Relaxed structures: Hf2TaS3Se3

Sheets with different numbers of (0001) layers were taken from layered Hf2TaS3Se3, stacked as in the bulk. Each sheet stands free in vacuum, and its atoms and in-plane lattice relaxed.

Hf2TaS3Se3 (R3), relaxed in rVV10:
{"group": "R3", "cell": {"a": 6.291, "c": 18.18}, "sites": [["Hf", "3a", 0, 0, 0.0048], ["Hf", "3a", 0, 0, 0.6714], ["S", "9b", 0.0001, 0.3239, 0.4168], ["Se", "9b", 0.0055, 0.6668, 0.9123], ["Ta", "3a", 0, 0, 0.3363]]}

A sheet of Hf2TaS3Se3 (R3), 1 layer, relaxed in r2SCAN+D3(BJ):
9
Lattice="6.2296 0 0 -3.1148 5.395 0 0 0 16.1117" pbc="T T F"
S 2.105 0.049 6.524
S 5.135 1.798 6.524
S 2.105 3.548 6.524
Hf 0 0 7.94
Hf 0 3.597 7.94
Ta 3.115 1.798 7.96
Se 4.135 0.031 9.584
Se 1.074 1.798 9.584
Se 4.135 3.566 9.584

A sheet of Hf2TaS3Se3 (R3), 1 layer, relaxed in rVV10:
9
Lattice="6.2959 0 0 -3.1479 5.4524 0 0 0 16.1117" pbc="T T F"
S 2.126 0.048 6.503
S 5.191 1.817 6.503
S 2.126 3.587 6.503
Hf 0 0 7.932
Hf 0 3.635 7.932
Ta 3.148 1.817 7.955
Se 4.18 0.029 9.611
Se 1.083 1.817 9.611
Se 4.18 3.606 9.611

A sheet of Hf2TaS3Se3 (R3), 2 layers, relaxed in r2SCAN+D3(BJ):
18
Lattice="6.2229 0 0 -3.1114 5.3891 0 0 0 22.1722" pbc="T T F"
S 2.105 0.051 6.516
S 5.126 1.797 6.516
S 2.104 3.541 6.516
Hf 0 0 7.926
Hf 0 3.593 7.928
Ta 3.111 1.796 7.97
Se 4.133 0.028 9.576
Se 1.069 1.796 9.576
Se 4.132 3.565 9.576
S -1.009 1.844 12.59
S 2.019 3.593 12.59
S -1.01 5.341 12.59
Hf 0 0 14.013
Hf 3.111 1.796 14.012
Ta 0 3.593 14.017
Se 1.019 1.829 15.651
Se -2.037 3.593 15.651
Se 1.018 5.357 15.651

A sheet of Hf2TaS3Se3 (R3), 2 layers, relaxed in rVV10:
18
Lattice="6.293 0 0 -3.1465 5.4499 0 0 0 22.1722" pbc="T T F"
S 2.128 0.051 6.496
S 5.184 1.817 6.496
S 2.127 3.581 6.496
Hf 0 0 7.914
Hf 0 3.633 7.917
Ta 3.146 1.817 7.972
Se 4.182 0.026 9.604
Se 1.078 1.816 9.604
Se 4.18 3.609 9.604
S -1.022 1.863 12.568
S 2.044 3.633 12.568
S -1.022 5.403 12.568
Hf 0 0 14.008
Hf 3.146 1.817 14.007
Ta 0 3.633 14.009
Se 1.031 1.849 15.68
Se -2.061 3.633 15.68
Se 1.03 5.418 15.68
